Relaxed structures: Ni13Cu3

In Ni13Cu3, one Ni atom in 26 (site 2 of 7) was replaced by Li or Co. All runs used one cell of 32 atoms, in which the atoms and the lattice relaxed.

Ni13Cu3 (Amm2), spin-polarized, relaxed in r2SCAN:
{"group": "Amm2", "cell": {"a": 6.974, "b": 6.985, "c": 7.007}, "sites": [["Cu", "2b", 0.5, 0, 0.4996], ["Cu", "4c", 0.2497, 0, 0.2518], ["Ni", "2a", 0, 0, 0.5049], ["Ni", "2a", 0, 0, 0], ["Ni", "2b", 0.5, 0, 0.9983], ["Ni", "4c", 0.2492, 0, 0.752], ["Ni", "4d", 0, 0.2477, 0.7517], ["Ni", "4e", 0.5, 0.2461, 0.7502], ["Ni", "8f", 0.2481, 0.2482, 0.0017]]}

Ni13Cu3 (Amm2), spin-polarized, relaxed in PBEsol:
{"group": "Amm2", "cell": {"a": 6.941, "b": 6.961, "c": 6.977}, "sites": [["Cu", "2b", 0.5, 0, 0.5003], ["Cu", "4c", 0.2497, 0, 0.2518], ["Ni", "2a", 0, 0, 0.0001], ["Ni", "2a", 0, 0, 0.5038], ["Ni", "2b", 0.5, 0, 0.999], ["Ni", "4c", 0.2491, 0, 0.7517], ["Ni", "4d", 0, 0.2475, 0.7514], ["Ni", "4e", 0.5, 0.2463, 0.7508], ["Ni", "8f", 0.2482, 0.2481, 0.0016]]}

Li substituting for Ni (site 2 of 7) in Ni13Cu3 (Amm2), 1 in 26, spin-polarized, relaxed in r2SCAN:
{"group": "Imm2", "cell": {"a": 6.99, "b": 13.947, "c": 7.008}, "sites": [["Cu", "4d", 0, 0.1243, 0.2523], ["Cu", "4d", 0, 0.2489, 0.5], ["Cu", "4d", 0, 0.3749, 0.253], ["Li", "2a", 0, 0, 0.5001], ["Ni", "2a", 0, 0, 0.0002], ["Ni", "2b", 0, 0.5, 0.0005], ["Ni", "2b", 0, 0.5, 0.5024], ["Ni", "4c", 0.2435, 0.5, 0.7494], ["Ni", "4c", 0.2479, 0, 0.7524], ["Ni", "4d", 0, 0.1243, 0.752], ["Ni", "4d", 0, 0.25, 0.9998], ["Ni", "4d", 0, 0.3754, 0.7519], ["Ni", "8e", 0.2454, 0.3756, 0.002], ["Ni", "8e", 0.2459, 0.2501, 0.7505], ["Ni", "8e", 0.2471, 0.1247, 0.0016]]}

Li substituting for Ni (site 2 of 7) in Ni13Cu3 (Amm2), 1 in 26, spin-polarized, relaxed in PBEsol:
{"group": "Imm2", "cell": {"a": 6.969, "b": 13.888, "c": 6.97}, "sites": [["Cu", "4d", 0, 0.1242, 0.2523], ["Cu", "4d", 0, 0.2488, 0.5004], ["Cu", "4d", 0, 0.3748, 0.2526], ["Li", "2a", 0, 0, 0.5001], ["Ni", "2a", 0, 0, 0.0003], ["Ni", "2b", 0, 0.5, 0.001], ["Ni", "2b", 0, 0.5, 0.5021], ["Ni", "4c", 0.2438, 0.5, 0.7496], ["Ni", "4c", 0.2481, 0, 0.7522], ["Ni", "4d", 0, 0.1242, 0.7519], ["Ni", "4d", 0, 0.2498, 0.0001], ["Ni", "4d", 0, 0.3752, 0.7517], ["Ni", "8e", 0.2458, 0.3755, 0.0018], ["Ni", "8e", 0.246, 0.25, 0.7508], ["Ni", "8e", 0.2474, 0.1245, 0.0016]]}

Co substituting for Ni (site 2 of 7) in Ni13Cu3 (Amm2), 1 in 26, spin-polarized, relaxed in r2SCAN:
{"group": "Imm2", "cell": {"a": 6.968, "b": 13.973, "c": 7.017}, "sites": [["Co", "2a", 0, 0, 0.4948], ["Cu", "4d", 0, 0.1261, 0.7494], ["Cu", "4d", 0, 0.2508, 0.5006], ["Cu", "4d", 0, 0.3757, 0.7485], ["Ni", "2a", 0, 0, 0.9988], ["Ni", "2b", 0, 0.5, 0.0006], ["Ni", "2b", 0, 0.5, 0.4946], ["Ni", "4c", 0.2464, 0, 0.248], ["Ni", "4c", 0.2497, 0, 0.7478], ["Ni", "4d", 0, 0.1246, 0.2488], ["Ni", "4d", 0, 0.251, 0.0008], ["Ni", "4d", 0, 0.3762, 0.2471], ["Ni", "8e", 0.2453, 0.2498, 0.2498], ["Ni", "8e", 0.2477, 0.124, 0.9985], ["Ni", "8e", 0.2497, 0.376, 0.9986]]}

Co substituting for Ni (site 2 of 7) in Ni13Cu3 (Amm2), 1 in 26, spin-polarized, relaxed in PBEsol:
{"group": "Imm2", "cell": {"a": 6.958, "b": 13.89, "c": 6.979}, "sites": [["Co", "2a", 0, 0, 0.4936], ["Cu", "4d", 0, 0.1254, 0.7487], ["Cu", "4d", 0, 0.2504, 0.4998], ["Cu", "4d", 0, 0.3753, 0.7486], ["Ni", "2a", 0, 0, 0.9996], ["Ni", "2b", 0, 0.5, 0.0002], ["Ni", "2b", 0, 0.5, 0.4954], ["Ni", "4c", 0.2474, 0, 0.2489], ["Ni", "4c", 0.2496, 0.5, 0.2474], ["Ni", "4d", 0, 0.124, 0.2495], ["Ni", "4d", 0, 0.25, 0.001], ["Ni", "4d", 0, 0.3758, 0.2478], ["Ni", "8e", 0.246, 0.2498, 0.2494], ["Ni", "8e", 0.2481, 0.1239, 0.9984], ["Ni", "8e", 0.249, 0.3761, 0.9989]]}
